Relaxed structures: Ti2TaPd3Ge3

Biaxial strain was applied to Ti2TaPd3Ge3 in the (100) plane. Positive strain is tensile. Indices refer to the conventional cell of the ordered crystal (Amm2). On the hexagonal axes of the simpler crystal in which Ti and Ta aren't told apart, (100) is of the type {0001}. The atoms and the rest of the lattice relaxed, so that the only stress is the imposed one.

Ti2TaPd3Ge3 (Amm2), relaxed in LAK (VASP):
{"group": "Amm2", "cell": {"a": 3.813, "b": 11.494, "c": 6.677}, "sites": [["Ge", "2a", 0, 0, 0.0042], ["Ge", "4e", 0.5, 0.1655, 0.4989], ["Pd", "2b", 0.5, 0, 0.7454], ["Pd", "4e", 0.5, 0.1329, 0.1281], ["Ta", "2a", 0, 0, 0.4142], ["Ti", "4d", 0, 0.2058, 0.7911]]}

Ti2TaPd3Ge3 (Amm2), -1.5% biaxial strain in the (100) plane, relaxed in r2SCAN (VASP):
{"group": "Amm2", "cell": {"a": 3.825, "b": 11.171, "c": 6.492}, "sites": [["Ge", "2a", 0, 0, 0.003], ["Ge", "4e", 0.5, 0.1661, 0.4993], ["Pd", "2b", 0.5, 0, 0.7474], ["Pd", "4e", 0.5, 0.1301, 0.1272], ["Ta", "2a", 0, 0, 0.4161], ["Ti", "4d", 0, 0.2073, 0.7902]]}

Ti2TaPd3Ge3 (Amm2), -1.5% biaxial strain in the (100) plane, relaxed in PBE (VASP):
{"group": "Amm2", "cell": {"a": 3.842, "b": 11.257, "c": 6.542}, "sites": [["Ge", "2a", 0, 0, 0.9978], ["Ge", "4e", 0.5, 0.1666, 0.5004], ["Pd", "2b", 0.5, 0, 0.2531], ["Pd", "4e", 0.5, 0.1295, 0.8724], ["Ta", "2a", 0, 0, 0.5837], ["Ti", "4d", 0, 0.2076, 0.2099]]}

Ti2TaPd3Ge3 (Amm2), +1.5% biaxial strain in the (100) plane, relaxed in r2SCAN (VASP):
{"group": "Amm2", "cell": {"a": 3.7, "b": 11.511, "c": 6.69}, "sites": [["Ge", "2a", 0, 0, 0.9955], ["Ge", "4e", 0.5, 0.1653, 0.5012], ["Pd", "2b", 0.5, 0, 0.2554], ["Pd", "4e", 0.5, 0.1336, 0.8716], ["Ta", "2a", 0, 0, 0.5881], ["Ti", "4d", 0, 0.2044, 0.2078]]}

Ti2TaPd3Ge3 (Amm2), +1.5% biaxial strain in the (100) plane, relaxed in PBE (VASP):
{"group": "Amm2", "cell": {"a": 3.709, "b": 11.599, "c": 6.742}, "sites": [["Ge", "2a", 0, 0, 0.0033], ["Ge", "4e", 0.5, 0.1659, 0.4992], ["Pd", "2b", 0.5, 0, 0.7435], ["Pd", "4e", 0.5, 0.1329, 0.1291], ["Ta", "2a", 0, 0, 0.4117], ["Ti", "4d", 0, 0.2046, 0.7924]]}

Ti2TaPd3Ge3 (Amm2), +3% biaxial strain in the (100) plane, relaxed in r2SCAN (VASP):
{"group": "Amm2", "cell": {"a": 3.626, "b": 11.681, "c": 6.789}, "sites": [["Ge", "2a", 0, 0, 0.0052], ["Ge", "4e", 0.5, 0.1649, 0.4987], ["Pd", "2b", 0.5, 0, 0.7428], ["Pd", "4e", 0.5, 0.1357, 0.1293], ["Ta", "2a", 0, 0, 0.4092], ["Ti", "4d", 0, 0.203, 0.7934]]}

Ti2TaPd3Ge3 (Amm2), +3% biaxial strain in the (100) plane, relaxed in PBE (VASP):
{"group": "Amm2", "cell": {"a": 3.629, "b": 11.771, "c": 6.841}, "sites": [["Ge", "2a", 0, 0, 0.0037], ["Ge", "4e", 0.5, 0.1657, 0.499], ["Pd", "2b", 0.5, 0, 0.741], ["Pd", "4e", 0.5, 0.1348, 0.1303], ["Ta", "2a", 0, 0, 0.4089], ["Ti", "4d", 0, 0.2031, 0.7939]]}

Ti2TaPd3Ge3 (Amm2), +3% biaxial strain in the (100) plane, relaxed in LAK (VASP):
{"group": "Amm2", "cell": {"a": 3.671, "b": 11.837, "c": 6.877}, "sites": [["Ge", "2a", 0, 0, 0.9934], ["Ge", "4e", 0.5, 0.1646, 0.5016], ["Pd", "2b", 0.5, 0, 0.257], ["Pd", "4e", 0.5, 0.1369, 0.8704], ["Ta", "2a", 0, 0, 0.5894], ["Ti", "4d", 0, 0.2025, 0.2081]]}

Ti2TaPd3Ge3 (Amm2), +3% biaxial strain in the (100) plane, other dimensions held, relaxed in r2SCAN (VASP):
{"group": "Amm2", "cell": {"a": 3.765, "b": 11.681, "c": 6.789}, "sites": [["Ge", "2a", 0, 0, 0.0064], ["Ge", "4e", 0.5, 0.1644, 0.4982], ["Pd", "2b", 0.5, 0, 0.745], ["Pd", "4e", 0.5, 0.1347, 0.1283], ["Ta", "2a", 0, 0, 0.4124], ["Ti", "4d", 0, 0.2039, 0.7916]]}

Ti2TaPd3Ge3 (Amm2), +3% biaxial strain in the (100) plane, other dimensions held, relaxed in PBE (VASP):
{"group": "Amm2", "cell": {"a": 3.778, "b": 11.771, "c": 6.841}, "sites": [["Ge", "2a", 0, 0, 0.0048], ["Ge", "4e", 0.5, 0.1651, 0.4987], ["Pd", "2b", 0.5, 0, 0.7437], ["Pd", "4e", 0.5, 0.1336, 0.1291], ["Ta", "2a", 0, 0, 0.4122], ["Ti", "4d", 0, 0.2044, 0.7918]]}
